Relaxed structures: Si2CGe

Films of Si2CGe with (11-20) faces were cut to different thicknesses. Each has the bulk's composition, and bare surfaces. Indices refer to the conventional cell of the ordered crystal (R3m). The in-plane lattice was held at the bulk's, and all atoms relaxed.

The (11-20) surface of Si2CGe (R3m), 5.0 Å film, relaxed in PBEsol (GPAW):
12
Lattice="6.3807 -0.0003 0 -1.7558 5.5257 0 0 0 16.3466" pbc="T T F"
Ge -0.894 3.052 5.833
Si 5 0.784 6.622
C 1.657 5.452 6.719
Si 1.255 3.652 6.954
Si 2.471 0.658 8.173
C 2.395 2.603 8.173
Si 4.292 2.897 8.173
Ge -1.545 5.257 8.173
Si 1.255 3.652 9.392
C 1.657 5.452 9.627
Si 5 0.784 9.725
Ge -0.894 3.052 10.514

The (11-20) surface of Si2CGe (R3m), 6.7 Å film, relaxed in PBEsol (GPAW):
16
Lattice="6.3807 -0.0003 0 -1.7558 5.5257 0 0 0 18.0199" pbc="T T F"
Ge -0.897 3.051 5.655
Si 4.978 0.866 6.638
C 1.645 5.458 6.832
Si 1.243 3.675 6.958
Si 4.274 3.038 7.915
C 2.376 2.683 8.134
Si 2.43 0.709 8.207
Ge -1.619 5.383 8.153
Si 1.552 3.472 9.813
Ge -0.741 2.621 9.867
C 1.498 5.446 9.886
Si 5.152 0.275 10.105
Si 2.121 0.912 11.061
C 2.523 2.695 11.188
Si 4.1 3.629 11.382
Ge -0.019 0.288 12.365

The (11-20) surface of Si2CGe (R3m), 8.4 Å film, relaxed in PBEsol (GPAW):
20
Lattice="6.3807 -0.0003 0 -1.7558 5.5257 0 0 0 19.6932" pbc="T T F"
Ge -0.886 3.188 5.711
Si 4.91 0.947 6.605
C 1.626 5.484 6.798
Si 1.216 3.71 7.018
Ge -1.595 5.357 7.949
Si 4.235 3.017 7.974
Si 2.434 0.69 8.215
C 2.351 2.673 8.236
Si 5.146 0.366 9.847
Ge -0.731 2.68 9.847
Si 1.568 3.489 9.847
C 1.509 5.493 9.847
Si 2.434 0.69 11.478
C 2.351 2.673 11.457
Si 4.235 3.017 11.719
Ge -1.595 5.357 11.744
Si 1.216 3.71 12.675
C 1.626 5.484 12.895
Si 4.91 0.947 13.088
Ge -0.886 3.188 13.982

The (11-20) surface of Si2CGe (R3m), 10.0 Å film, relaxed in PBEsol (GPAW):
24
Lattice="6.3807 -0.0003 0 -1.7558 5.5257 0 0 0 21.3664" pbc="T T F"
Ge -0.904 3.085 5.576
Si 4.907 0.913 6.563
C 1.625 5.468 6.865
Si 1.163 3.693 7.028
Si 4.215 3.109 7.798
Ge -1.631 5.438 8.007
C 2.358 2.693 8.216
Si 2.424 0.712 8.258
Ge -0.746 2.754 9.652
Si 1.585 3.492 9.845
Si 5.139 0.438 9.863
C 1.512 5.5 9.915
Si 2.463 0.729 11.521
C 2.39 2.737 11.452
Si 4.261 3.201 11.503
Ge -1.624 5.517 11.715
Si 1.546 3.475 13.109
C 1.48 5.456 13.15
Ge -0.753 2.675 13.359
Si 5.093 0.346 13.569
Si 2.041 0.93 14.339
C 2.503 2.706 14.502
Si 4.029 3.676 14.804
Ge -0.026 0.323 15.791
